Computed properties of ZrTiI8 (P2)

ZrTiI8 was modelled from HfTiCl8 (P2; itself made from HfCl4 by substitution) by replacing Cl by I, then replacing Hf by Zr.

Method
Structure relaxed by PBE+D3(BJ) in the program GPAW. Also run on that structure: the hybrid HSE06 (VASP). Relaxed separately: the machine-learned potential PET-OMAD-S+D3(BJ).

Computing times, on virtual CPUs of a shared server
Method | k-points | One run
PBE+D3(BJ) (GPAW) | 4×3×4 | 3.9 min on 4 CPUs
MS2 (VASP) | 4×3×4 | not given
HSE06 (VASP) | 2×2×2 | not given
PET-OMAD-S+D3(BJ) | n/a | under 1 s on 1 CPU
One run is the wall time to compute the 10-atom cell from scratch, at fixed geometry with those k-points, plus any analysis of its bands, orbitals and charges, which differs between methods.

Spin-orbit coupling is left out of the properties listed below, though the crystal holds I. The formation energy's elemental references include the I2 molecule.

Structure
{"space_group": "P2 (No. 3)", "abc_angstrom": [6.899, 8.242, 7.052], "angles": [90, 108.1, 90], "sites": [["I", "2e", 0.2632, 0.609, 0.2624], ["I", "2e", 0.764, 0.8737, 0.2357], ["I", "2e", 0.2672, 0.1365, 0.2529], ["I", "2e", 0.2484, 0.3824, 0.7357], ["Ti", "1d", 0.5, 0.3394, 0.5], ["Zr", "1b", 0, 0.6576, 0.5]]}

Properties
Method | Band gap (eV) | Formation energy (eV/atom) | Volume per atom (Å³) | Bulk modulus (GPa)
PBE+D3(BJ) | 1.02 | −1.172 | 38.12 | n/a
HSE06 | 1.90 | n/a | n/a | n/a
PET-OMAD-S+D3(BJ) | n/a | −1.192 | 34.01 | 19

In PBE+D3(BJ) the gap is indirect; the valence edge is mainly I p; the conduction edge is mainly Ti d.

Stability
At 0 K, PET-OMAD-S+D3(BJ) finds no imaginary vibration in a supercell of 80 atoms.